Crystal record: Mo3Ru6Ni (P3m1)

Mo3Ru6Ni was modelled from Mo3Ru6Co (P3m1; itself made from Ru by substitution) by replacing Co by Ni.

We optimised the atoms and lattice with plane-wave PBEsol, keeping the symmetry. For comparison we relaxed it with the machine-learned potential SevenNet-l3i5.

Computing times, on virtual CPUs of a shared Intel Xeon (Granite Rapids) server
Method | k-points | One run
PBEsol | 14×14×2 | 2.8 min on 1 CPU
r2SCAN | 14×14×2 | 97 s on 1 CPU
SevenNet-l3i5 | n/a | under 1 s on 1 CPU
One run is the wall time to compute the 10-atom cell from scratch, at fixed geometry with those k-points, plus any analysis of its bands, orbitals and charges, which differs between methods.

The density of states is a broadened average over interpolated bands, and can be 20% or more from the value at the Fermi level itself. The properties listed below are for a state with no moment on Ni.

Formation energy (eV/atom): PBEsol gives 0.106, SevenNet-l3i5 gives 0.151
Volume per atom (Å³): PBEsol gives 13.73, SevenNet-l3i5 gives 14.40
Bulk modulus (GPa): SevenNet-l3i5 gives 261
Density of states at E_F (states/eV per atom): PBEsol gives 1.07

It has no band gap in PBEsol, and the states at the Fermi level are mainly Ru d and Mo d.

At 0 K, SevenNet-l3i5 finds no imaginary vibration in a supercell of 40 atoms. In PBEsol it is unstable against its elements.

data_Mo3Ru6Ni
_symmetry_space_group_name_H-M 'P3m1'
_symmetry_Int_Tables_number 156
_cell_length_a 2.713
_cell_length_b 2.713
_cell_length_c 21.53
_cell_angle_alpha 90
_cell_angle_beta 90
_cell_angle_gamma 120
loop_
_atom_site_label
_atom_site_fract_x
_atom_site_fract_y
_atom_site_fract_z
Ni1 0.3333 0.6667 0.654
Mo1 0.6667 0.3333 0.3471
Mo2 0.3333 0.6667 0.4611
Mo3 0.6667 0.3333 0.9469
Ru1 0.3333 0.6667 0.0488
Ru2 0.6667 0.3333 0.1471
Ru3 0.3333 0.6667 0.2461
Ru4 0.6667 0.3333 0.5591
Ru5 0.6667 0.3333 0.7466
Ru6 0.3333 0.6667 0.8431